LaRhPb3 (I4mm)

LaRhPb3 was derived from LaRhGe3 (I4mm) by replacing Ge by Pb.

Method
PBEsol: plane-wave DFT (VASP), gave the structure
SevenNet-0: machine-learned potential, relaxed for itself

Computing times, on virtual CPUs of a shared server
Method | k-points | One run
PBEsol (VASP) | 9×9×9 | not given
rSCAN (GPAW) | 9×9×9 | 6.2 min on 6 CPUs
SevenNet-0 | n/a | under 1 s on 1 CPU
One run is the wall time to compute the 5-atom cell from scratch, at fixed geometry with those k-points, plus any analysis of its bands, orbitals and charges, which differs between methods.

The plasma energy is the unscreened one, from the bands' slopes on the Fermi surface, which was sampled on a fine grid of its own, and not on the k-mesh. It is not the plasmon's energy, which is shifted by transitions between bands. Among metals that have been measured, Drude fits to optical data mostly come within 10% of such values for simple and noble metals. They are up to about 40% lower for transition metals and their compounds, and lower still for strongly correlated ones. The mean over directions is a root mean square. Spin-orbit coupling can matter with Pb: in tests on metals with 5d elements, it lowered the plasma energy by 5% typically and 17% at most. The product ρλ of resistivity and mean free path follows from the Fermi surface alone, which was sampled on a fine grid of its own, and not on the k-mesh. It assumes one mean free path λ for all electrons, and gives neither ρ nor λ by itself. The smaller it is, the less resistivity a thin film's or wire's surfaces add. As a guide to real films it is rough: among metals that have been measured, fits to resistivity against thickness match it for some, and are larger for most, at times tenfold. The mean over directions is a harmonic one. Spin-orbit coupling can matter with Pb: in tests on W and Pt, it raised ρλ by 10 to 25%.

Structure
The crystal is tetragonal (I4mm). Its primitive cell in fractional coordinates:
a, b, c = 4.914, 4.914, 6.566 Å; α, β, γ = 111.98°, 68.02°, 90°
Pb 0.3345 0.1655 0.3311
Pb 0.8345 0.6655 0.3311
Pb 0.0158 0.9842 0.9684
Rh 0.2469 0.7531 0.5061
La 0.5701 0.4299 0.8597

Properties
Formation energy (eV/atom): PBEsol gives −0.344, SevenNet-0 gives −0.272
Volume per atom (Å³): PBEsol gives 26.90, SevenNet-0 gives 28.39
Drude plasma energy (mean over directions), in eV: PBEsol gives 3.12
Resistivity times mean free path, ρλ (mean over directions), in 10⁻¹⁶ Ω m²: PBEsol gives 26.5

It has no band gap in PBEsol, and the states at the Fermi level are mainly Rh d and Pb p.

Stability
At 0 K, SevenNet-0 finds a vibration that is very soft or unstable.